Crystal record: AgCu2Ti (F-43m)

AgCu2Ti was built from AgCu2Al (F-43m; itself made from Cu3Al by substitution) by replacing Al by Ti.

Structure relaxed by PBE in the program VASP. Relaxed separately: the machine-learned potential SevenNet-0 and revPBE (GPAW).

Computing times, on virtual CPUs of a shared server
Method | k-points | One run
PBE (VASP) | 10×10×10 | not given
revPBE (GPAW) | 10×10×10 | 53 s on 2 CPUs
SevenNet-0 | n/a | under 1 s on 1 CPU
One run is the wall time to compute the 4-atom cell from scratch, at fixed geometry with those k-points, plus any analysis of its bands, orbitals and charges, which differs between methods.

A machine-learned potential finds that this structure, once disturbed, distorts and gains at least 53 meV per atom. The density of states is a broadened average over interpolated bands, and can be 20% or more from the value at the Fermi level itself. The Fermi velocity is from interpolated bands, which at times puts it 10 to 20% too low.

Property | Method and value
Formation energy (eV/atom) | PBE gives 0.072, SevenNet-0 gives 0.046, revPBE gives 0.068
Volume per atom (Å³) | PBE gives 14.62, SevenNet-0 gives 14.66, revPBE gives 14.98
Density of states at E_F (states/eV per atom) | PBE gives 0.89, revPBE gives 0.90
Mean Fermi velocity (10⁵ m/s) | PBE gives 3.0, revPBE gives 3.0

It has no band gap in PBE. Local-orbital LDA in the program CP2K disagrees on the volume per atom, giving 13.56 Å³.

At 0 K, SevenNet-0 finds it unstable against strain. In PBE it is unstable against its elements.

{"space_group": "F-43m (No. 216)", "abc_angstrom": [6.162, 6.162, 6.162], "angles": [90, 90, 90], "sites": [["Ti", "4a", 0, 0, 0], ["Cu", "4b", 0, 0, 0.5], ["Cu", "4d", 0.25, 0.25, 0.75], ["Ag", "4c", 0.25, 0.25, 0.25]]}